Relaxed structures: Sn3GeSSe7

One point defect at a time was put into Sn3GeSSe7: Se vacancy (site 3 of 7); Sn vacancy (site 1 of 3); S-on-Sn antisite (site 3 of 3). The perfect cell has 48 atoms. Its lattice was held, and the atoms relaxed.

Sn3GeSSe7 (P3m1), relaxed in r2SCAN+D3(BJ) (our DFT code):
{"group": "P3m1", "cell": {"a": 3.749, "c": 24.667}, "sites": [["Ge", "1a", 0, 0, 0.5035], ["S", "1b", "1/3", "2/3", 0.6829], ["Se", "1b", "1/3", "2/3", 0.1904], ["Se", "1b", "1/3", "2/3", 0.4447], ["Se", "1b", "1/3", "2/3", 0.9333], ["Se", "1c", "2/3", "1/3", 0.0628], ["Se", "1c", "2/3", "1/3", 0.32], ["Se", "1c", "2/3", "1/3", 0.5622], ["Se", "1c", "2/3", "1/3", 0.8057], ["Sn", "1a", 0, 0, 0.2552], ["Sn", "1a", 0, 0, 0.7412], ["Sn", "1a", 0, 0, 0.9981]]}

Sn3GeSSe7 (P3m1), relaxed in rVV10 (our DFT code):
{"group": "P3m1", "cell": {"a": 3.857, "c": 23.975}, "sites": [["Ge", "1b", "1/3", "2/3", 0.5039], ["S", "1c", "2/3", "1/3", 0.6782], ["Se", "1a", 0, 0, 0.0661], ["Se", "1a", 0, 0, 0.3248], ["Se", "1a", 0, 0, 0.5658], ["Se", "1a", 0, 0, 0.8071], ["Se", "1c", "2/3", "1/3", 0.1885], ["Se", "1c", "2/3", "1/3", 0.4416], ["Se", "1c", "2/3", "1/3", 0.9299], ["Sn", "1b", "1/3", "2/3", 0.2566], ["Sn", "1b", "1/3", "2/3", 0.7394], ["Sn", "1b", "1/3", "2/3", 0.998]]}

Sn3GeSSe7 (P3m1), relaxed in LDA (CP2K):
{"group": "P3m1", "cell": {"a": 3.733, "c": 23.308}, "sites": [["Ge", "1a", 0, 0, 0.5057], ["S", "1b", "1/3", "2/3", 0.6752], ["Se", "1b", "1/3", "2/3", 0.1894], ["Se", "1b", "1/3", "2/3", 0.4435], ["Se", "1b", "1/3", "2/3", 0.9295], ["Se", "1c", "2/3", "1/3", 0.0659], ["Se", "1c", "2/3", "1/3", 0.3258], ["Se", "1c", "2/3", "1/3", 0.5675], ["Se", "1c", "2/3", "1/3", 0.8049], ["Sn", "1a", 0, 0, 0.2576], ["Sn", "1a", 0, 0, 0.7372], ["Sn", "1a", 0, 0, 0.9977]]}

A neutral Se vacancy (site 3 of 7) in Sn3GeSSe7 (P3m1), 48-atom cell, relaxed in r2SCAN+D3(BJ) (our DFT code):
{"group": "P3m1", "cell": {"a": 7.498, "c": 24.667}, "sites": [["Ge", "1c", "2/3", "1/3", 0.4948], ["Ge", "3d", 0.1775, 0.355, 0.4992], ["S", "1b", "1/3", "2/3", 0.3156], ["S", "3d", 0.3307, 0.1653, 0.3161], ["Se", "1a", 0, 0, 0.1926], ["Se", "1a", 0, 0, 0.6815], ["Se", "1a", 0, 0, 0.9371], ["Se", "1b", "1/3", "2/3", 0.0667], ["Se", "1b", "1/3", "2/3", 0.5585], ["Se", "1b", "1/3", "2/3", 0.8111], ["Se", "3d", 0.0002, 0.5001, 0.9371], ["Se", "3d", 0.3331, 0.1666, 0.8111], ["Se", "3d", 0.3333, 0.1667, 0.0666], ["Se", "3d", 0.339, 0.1695, 0.554], ["Se", "3d", 0.5004, 0.0008, 0.6816], ["Se", "3d", 0.5009, 0.0018, 0.1932], ["Se", "3d", 0.5025, 0.0049, 0.4362], ["Sn", "1c", "2/3", "1/3", 0.0018], ["Sn", "1c", "2/3", "1/3", 0.2585], ["Sn", "1c", "2/3", "1/3", 0.7466], ["Sn", "3d", 0.1666, 0.3331, 0.2572], ["Sn", "3d", 0.1666, 0.3333, 0.7463], ["Sn", "3d", 0.1667, 0.3333, 0.0019]]}

A neutral Se vacancy (site 3 of 7) in Sn3GeSSe7 (P3m1), 48-atom cell, relaxed in rVV10 (our DFT code):
{"group": "P3m1", "cell": {"a": 7.714, "c": 23.975}, "sites": [["Ge", "1a", 0, 0, 0.4937], ["Ge", "3d", 0.5126, 0.0252, 0.4977], ["S", "1c", "2/3", "1/3", 0.3209], ["S", "3d", 0.1697, 0.3394, 0.3225], ["Se", "1b", "1/3", "2/3", 0.1919], ["Se", "1b", "1/3", "2/3", 0.6759], ["Se", "1b", "1/3", "2/3", 0.9344], ["Se", "1c", "2/3", "1/3", 0.0709], ["Se", "1c", "2/3", "1/3", 0.5612], ["Se", "1c", "2/3", "1/3", 0.8117], ["Se", "3d", 0.1665, 0.333, 0.0705], ["Se", "3d", 0.1671, 0.3343, 0.8126], ["Se", "3d", 0.1712, 0.3423, 0.5548], ["Se", "3d", 0.3288, 0.1644, 0.1932], ["Se", "3d", 0.3289, 0.1645, 0.6757], ["Se", "3d", 0.3308, 0.1654, 0.431], ["Se", "3d", 0.3343, 0.1671, 0.9343], ["Sn", "1a", 0, 0, 0.0021], ["Sn", "1a", 0, 0, 0.2627], ["Sn", "1a", 0, 0, 0.7457], ["Sn", "3d", 0.0002, 0.5001, 0.0025], ["Sn", "3d", 0.0002, 0.5001, 0.2598], ["Sn", "3d", 0.0007, 0.5003, 0.7438]]}

A neutral Se vacancy (site 3 of 7) in Sn3GeSSe7 (P3m1), 48-atom cell, relaxed in LDA (CP2K):
{"group": "P3m1", "cell": {"a": 7.467, "c": 23.308}, "sites": [["Ge", "1c", "2/3", "1/3", 0.4927], ["Ge", "3d", 0.1785, 0.357, 0.4969], ["S", "1b", "1/3", "2/3", 0.3226], ["S", "3d", 0.3273, 0.1636, 0.3239], ["Se", "1a", 0, 0, 0.1926], ["Se", "1a", 0, 0, 0.6754], ["Se", "1a", 0, 0, 0.9342], ["Se", "1b", "1/3", "2/3", 0.0708], ["Se", "1b", "1/3", "2/3", 0.5601], ["Se", "1b", "1/3", "2/3", 0.8115], ["Se", "3d", 0.0008, 0.5004, 0.9343], ["Se", "3d", 0.3309, 0.1654, 0.5544], ["Se", "3d", 0.3322, 0.1661, 0.8121], ["Se", "3d", 0.3334, 0.1667, 0.0705], ["Se", "3d", 0.5012, 0.0025, 0.4305], ["Se", "3d", 0.5018, 0.0036, 0.6753], ["Se", "3d", 0.5023, 0.0046, 0.1941], ["Sn", "1c", "2/3", "1/3", 0.0022], ["Sn", "1c", "2/3", "1/3", 0.2637], ["Sn", "1c", "2/3", "1/3", 0.745], ["Sn", "3d", 0.1665, 0.333, 0.7434], ["Sn", "3d", 0.1665, 0.333, 0.2606], ["Sn", "3d", 0.1666, 0.3332, 0.0025]]}

A neutral Sn vacancy (site 1 of 3) in Sn3GeSSe7 (P3m1), 48-atom cell, relaxed in r2SCAN+D3(BJ) (our DFT code):
47
Lattice="7.4978 0 0 -3.7489 6.4933 0 0 0 24.6668" pbc="T T T"
Sn 2.061 3.139 0.251
Se -3.483 6.34 0.515
Se 3.965 2.04 1.698
Se 0.045 2.201 1.769
Se 1.865 5.354 1.769
Se 1.863 1.084 4.791
Se 5.616 1.087 4.814
Se -0.034 4.349 4.799
Se 3.742 4.338 4.791
Sn 3.736 0.008 6.4
Sn 7.486 0.007 6.395
Sn 1.859 3.256 6.373
Sn 5.61 3.254 6.4
S -0.003 2.176 7.83
S 3.728 2.176 7.829
S -1.893 5.422 7.838
S 1.863 5.408 7.83
Se 1.871 1.083 10.827
Se 5.621 1.084 10.825
Se -0.003 4.33 10.827
Se 3.746 4.332 10.827
Ge 3.746 0.001 12.273
Ge 7.496 0.001 12.274
Ge -1.876 3.249 12.273
Ge 1.873 3.247 12.275
Se -0.005 2.164 13.724
Se 3.748 2.165 13.723
Se -1.875 5.411 13.723
Se 1.873 5.416 13.724
Se 1.87 1.071 16.795
Se 5.61 1.09 16.816
Se -0.013 4.336 16.806
Se 3.757 4.338 16.795
Sn 3.74 0.005 18.414
Sn 7.495 0.002 18.4
Sn 1.872 3.248 18.371
Sn 5.614 3.251 18.414
Se 0.006 2.167 19.993
Se 3.71 2.187 20.002
Se -1.877 5.413 20.012
Se 1.876 5.405 19.993
Se 5.702 1.037 22.808
Se 0.241 4.19 23.175
Se 1.937 0.847 23.446
Se 3.983 4.392 23.446
Sn -1.66 2.91 24.53
Sn 0.399 6.476 24.53

A neutral Sn vacancy (site 1 of 3) in Sn3GeSSe7 (P3m1), 48-atom cell, relaxed in rVV10 (our DFT code):
47
Lattice="7.7139 0 0 -3.857 6.6805 0 0 0 23.9754" pbc="T T T"
Sn 2.126 3.226 0.225
Se -3.632 6.551 0.566
Se 4.069 2.104 1.742
Se 0.058 2.23 1.819
Se 1.955 5.515 1.819
Se 1.926 1.099 4.584
Se 5.789 1.111 4.625
Se -0.051 4.483 4.587
Se 3.868 4.463 4.584
Sn 3.851 0.006 6.244
Sn 7.71 0.002 6.237
Sn 1.917 3.347 6.184
Sn 5.778 3.343 6.244
S 0.009 2.242 7.688
S 3.834 2.24 7.69
S -1.944 5.576 7.708
S 1.919 5.552 7.688
Se 1.919 1.114 10.428
Se 5.783 1.115 10.423
Se -0.008 4.458 10.43
Se 3.851 4.462 10.428
Ge 3.847 0.002 11.911
Ge 7.707 0.004 11.915
Ge 1.925 3.342 11.924
Ge 5.779 3.348 11.911
Se -0.012 2.22 13.414
Se 3.861 2.224 13.408
Se -1.927 5.566 13.406
Se 1.929 5.581 13.414
Se 1.934 1.092 16.232
Se 3.878 4.46 16.232
Se 5.766 1.125 16.269
Se -0.012 4.461 16.252
Sn 1.934 3.337 17.833
Sn 0 0 17.87
Sn 3.852 0.003 17.908
Sn 5.78 3.343 17.908
Se 0.021 2.223 19.507
Se 3.804 2.258 19.536
Se -1.929 5.567 19.533
Se 1.942 5.551 19.507
Se 5.898 1.048 22.133
Se 0.227 4.323 22.454
Se 1.977 0.878 22.707
Se 4.085 4.529 22.707
Sn -1.732 3.029 23.849
Sn 0.368 6.666 23.849

A neutral Sn vacancy (site 1 of 3) in Sn3GeSSe7 (P3m1), 48-atom cell, relaxed in LDA (CP2K):
47
Lattice="7.4668 0 0 -3.7334 6.4664 0 0 0 23.3077" pbc="T T T"
Sn 2.009 3.151 0.202
Se -3.548 6.359 0.505
Se 3.9 2.059 1.677
Se 0.022 2.176 1.751
Se 1.86 5.36 1.751
Se 1.856 1.075 4.515
Se 5.594 1.082 4.541
Se -0.042 4.335 4.519
Se 3.73 4.321 4.515
Sn 3.723 0.008 6.12
Sn 7.456 0.006 6.114
Sn 1.851 3.242 6.081
Sn 5.588 3.239 6.12
S -0.001 2.167 7.549
S 3.712 2.168 7.55
S 1.856 5.383 7.549
S -1.883 5.398 7.561
Se 1.873 1.07 10.108
Se 5.61 1.072 10.102
Se 0.007 4.307 10.109
Se 3.744 4.31 10.108
Ge -1.856 3.229 11.546
Ge -3.721 6.459 11.549
Ge 0.009 6.459 11.546
Ge 1.88 3.226 11.558
Se 0.006 2.138 13.001
Se 3.757 2.142 12.998
Se -1.848 5.378 12.996
Se 1.885 5.392 13.001
Se 1.894 1.045 15.77
Se 5.607 1.074 15.802
Se 0.013 4.303 15.79
Se 3.775 4.303 15.77
Sn 1.895 3.217 17.333
Sn -1.85 3.222 17.396
Sn -3.711 6.453 17.363
Sn 0.018 6.458 17.396
Se 0.036 2.141 18.958
Se 3.709 2.17 18.985
Se -1.847 5.378 18.975
Se 1.898 5.365 18.958
Se 5.706 1.017 21.523
Se 0.174 4.21 21.809
Se 1.874 0.881 22.041
Se 3.907 4.403 22.041
Sn 4.043 0.01 23.178
Sn 5.746 2.961 23.178

A neutral S-on-Sn antisite (site 3 of 3) in Sn3GeSSe7 (P3m1), 48-atom cell, relaxed in r2SCAN+D3(BJ) (our DFT code):
{"group": "P3m1", "cell": {"a": 7.498, "c": 24.667}, "sites": [["Ge", "1a", 0, 0, 0.4982], ["Ge", "3d", 0.0007, 0.5003, 0.4985], ["S", "1a", 0, 0, 0.7444], ["S", "1c", "2/3", "1/3", 0.3171], ["S", "3d", 0.1666, 0.3333, 0.3171], ["Se", "1b", "1/3", "2/3", 0.1942], ["Se", "1b", "1/3", "2/3", 0.4395], ["Se", "1b", "1/3", "2/3", 0.6805], ["Se", "1b", "1/3", "2/3", 0.935], ["Se", "1c", "2/3", "1/3", 0.0651], ["Se", "1c", "2/3", "1/3", 0.5578], ["Se", "1c", "2/3", "1/3", 0.8089], ["Se", "3d", 0.1605, 0.3211, 0.808], ["Se", "3d", 0.1667, 0.3335, 0.5571], ["Se", "3d", 0.1669, 0.3338, 0.065], ["Se", "3d", 0.3206, 0.1603, 0.6814], ["Se", "3d", 0.3332, 0.1666, 0.9355], ["Se", "3d", 0.3333, 0.1667, 0.1941], ["Se", "3d", 0.3341, 0.1671, 0.4398], ["Sn", "1a", 0, 0, 0.0003], ["Sn", "1a", 0, 0, 0.2587], ["Sn", "3d", 0.0003, 0.5001, 0.7448], ["Sn", "3d", 0.5, 0, 0.2587], ["Sn", "3d", 0.5001, 0.0002, 0.0001]]}

A neutral S-on-Sn antisite (site 3 of 3) in Sn3GeSSe7 (P3m1), 48-atom cell, relaxed in rVV10 (our DFT code):
{"group": "P3m1", "cell": {"a": 7.714, "c": 23.975}, "sites": [["Ge", "1a", 0, 0, 0.4981], ["Ge", "3d", 0.0015, 0.5007, 0.4991], ["S", "1a", 0, 0, 0.7416], ["S", "1c", "2/3", "1/3", 0.3219], ["S", "3d", 0.1665, 0.3329, 0.3221], ["Se", "1b", "1/3", "2/3", 0.1931], ["Se", "1b", "1/3", "2/3", 0.4365], ["Se", "1b", "1/3", "2/3", 0.6751], ["Se", "1b", "1/3", "2/3", 0.9303], ["Se", "1c", "2/3", "1/3", 0.0678], ["Se", "1c", "2/3", "1/3", 0.563], ["Se", "1c", "2/3", "1/3", 0.8105], ["Se", "3d", 0.1606, 0.3212, 0.8096], ["Se", "3d", 0.1666, 0.3332, 0.561], ["Se", "3d", 0.1675, 0.335, 0.0679], ["Se", "3d", 0.321, 0.1605, 0.6759], ["Se", "3d", 0.3325, 0.1662, 0.9317], ["Se", "3d", 0.3331, 0.1666, 0.1929], ["Se", "3d", 0.3358, 0.1679, 0.4369], ["Sn", "1a", 0, 0, 0.0003], ["Sn", "1a", 0, 0, 0.2607], ["Sn", "3d", 0.0007, 0.5003, 0.7432], ["Sn", "3d", 0.5001, 0.0001, 0.2607], ["Sn", "3d", 0.5002, 0.0003, 0.9994]]}

A neutral S-on-Sn antisite (site 3 of 3) in Sn3GeSSe7 (P3m1), 48-atom cell, relaxed in LDA (CP2K):
{"group": "P3m1", "cell": {"a": 7.467, "c": 23.308}, "sites": [["Ge", "1a", 0, 0, 0.4972], ["Ge", "3d", 0.0012, 0.5006, 0.4979], ["S", "1a", 0, 0, 0.741], ["S", "1c", "2/3", "1/3", 0.325], ["S", "3d", 0.1665, 0.333, 0.3253], ["Se", "1b", "1/3", "2/3", 0.1955], ["Se", "1b", "1/3", "2/3", 0.4355], ["Se", "1b", "1/3", "2/3", 0.674], ["Se", "1b", "1/3", "2/3", 0.93], ["Se", "1c", "2/3", "1/3", 0.0675], ["Se", "1c", "2/3", "1/3", 0.5615], ["Se", "1c", "2/3", "1/3", 0.8093], ["Se", "3d", 0.1596, 0.3191, 0.8083], ["Se", "3d", 0.1667, 0.3334, 0.5597], ["Se", "3d", 0.1675, 0.3349, 0.0675], ["Se", "3d", 0.3195, 0.1597, 0.6748], ["Se", "3d", 0.3326, 0.1663, 0.9312], ["Se", "3d", 0.3331, 0.1666, 0.1953], ["Se", "3d", 0.3354, 0.1677, 0.436], ["Sn", "1a", 0, 0, 0.2631], ["Sn", "1a", 0, 0, 0.9999], ["Sn", "3d", 0.0003, 0.5002, 0.7419], ["Sn", "3d", 0.5001, 0.0001, 0.2631], ["Sn", "3d", 0.5001, 0.0003, 0.999]]}
